RbFeSi3O8 (C2)

The starting structure is that of RbAlSi3O8 (C2), with Al replaced by Fe.

Method
VASP relaxed the atoms and the lattice in PBE+U, with PBE PAW potentials (O, Si, Fe_pv, Rb_sv), a 520 eV cutoff, Gaussian smearing of 0.05 eV, U = 5.3 eV on Fe d and 3×3×4 k-points along the computed cell's own vectors. r2SCAN was run once at that geometry, with no U, from the same starting spins. The spins are collinear and spin–orbit coupling is left out, so no moment has an orbital part. An atom's moment is the part within a sphere round it, so the atoms' moments needn't add up to the cell's. In a test, such moments on V to Ni lay typically 0.2 to 0.4 μB from measured ordered moments. In a test, a search of spin orders like the one below ended with antiparallel spins for three in four known antiferromagnets, and with parallel ones for seven in eight ferromagnets.

Computing times, on virtual CPUs of a shared Intel Xeon server
Method | k-points | Work | Runs | Total CPU time
PBE+U (VASP) | 3×3×4 | 1 cell of 26 atoms, relaxed | 5 | 2.1 h
r2SCAN (VASP) | 3×3×4 | 1 cell of 26 atoms, fixed geometry | 1 | 53 min
A total includes any relaxation, mostly from another method's geometry, and further runs for band edges, spin states, other properties or references, whose cells and meshes can differ.

The PBE+U formation energy is against the pure elements, each relaxed by the same method but with no U on Fe. It includes the fitted corrections of Wang et al. (2021) that the Materials Project uses: −0.687 eV for each O and −2.256 eV for each Fe. In a test on known compounds, such values lay typically 0.05 eV per atom from measured enthalpies, and over 0.18 in one case of ten. It doesn't show whether the crystal is stable against other compounds.

Results
Property | Method and value
Net spin moment of the 26-atom cell | PBE+U gives 0.00 μB, r2SCAN gives 0.00 μB
Formation energy | PBE+U gives −2.871 eV/atom
Volume | PBE+U gives 15.81 Å³ per atom

In PBE+U the state given has antiparallel spins that cancel, and a gap at the computed k-points. Its spins started with sizes of 5 μB on Fe. The crystal was first relaxed from a start with parallel spins, and one other pattern of signs was then tried at that geometry. That lay 4 meV per atom of Fe below the first state, so it was relaxed in its turn and is the one given. The first had parallel spins, with a net moment of 10.00 μB for this cell. So small a difference leaves the true order open. The relaxation kept the symmetry of the atoms and their starting spins. Any distortions of under 0.02 Å were then averaged out.

Structure
The crystal is monoclinic (C2). Its 26-atom cell in POSCAR format:
RbFeSi3O8
1.0
4.5414 -6.8476 0.02
4.5414 6.8476 0.02
-3.1582 0 6.5956
O Si Fe Rb
16 6 2 2
Direct
0.3136 0.9826 0.766
0.0106 0.3098 0.7718
0.6902 0.9894 0.2282
0.0174 0.6864 0.234
0.162 0.838 0
0.8501 0.1499 0
0.9465 0.7021 0.6258
0.7042 0.9705 0.5983
0.0295 0.2958 0.4017
0.2979 0.0535 0.3743
0.3296 0.3569 0.7142
0.6431 0.6704 0.2858
0.2361 0.6244 0.7232
0.6705 0.2834 0.7576
0.7166 0.3295 0.2424
0.3756 0.7639 0.2768
0.1481 0.3932 0.6493
0.6068 0.8519 0.3507
0.1658 0.7871 0.7721
0.8033 0.1822 0.7806
0.8178 0.1967 0.2194
0.2129 0.8342 0.2279
0.4015 0.1639 0.6547
0.8361 0.5985 0.3453
0.7106 0.6966 0.8645
0.3034 0.2894 0.1355

Spin moments in μB, in the same order of atoms:
PBE+U: 0.13 0.00 0.00 −0.13 0.00 0.00 −0.13 0.00 0.00 0.13 0.10 −0.10 0.00 0.11 −0.11 0.00 0.01 −0.01 0.00 0.01 −0.01 0.00 4.27 −4.27 0.00 0.00
r2SCAN: 0.17 0.01 −0.01 −0.17 0.00 0.00 −0.17 0.00 0.00 0.17 0.14 −0.14 0.01 0.14 −0.14 −0.01 0.01 −0.01 0.00 0.01 −0.01 0.00 4.08 −4.08 0.00 0.00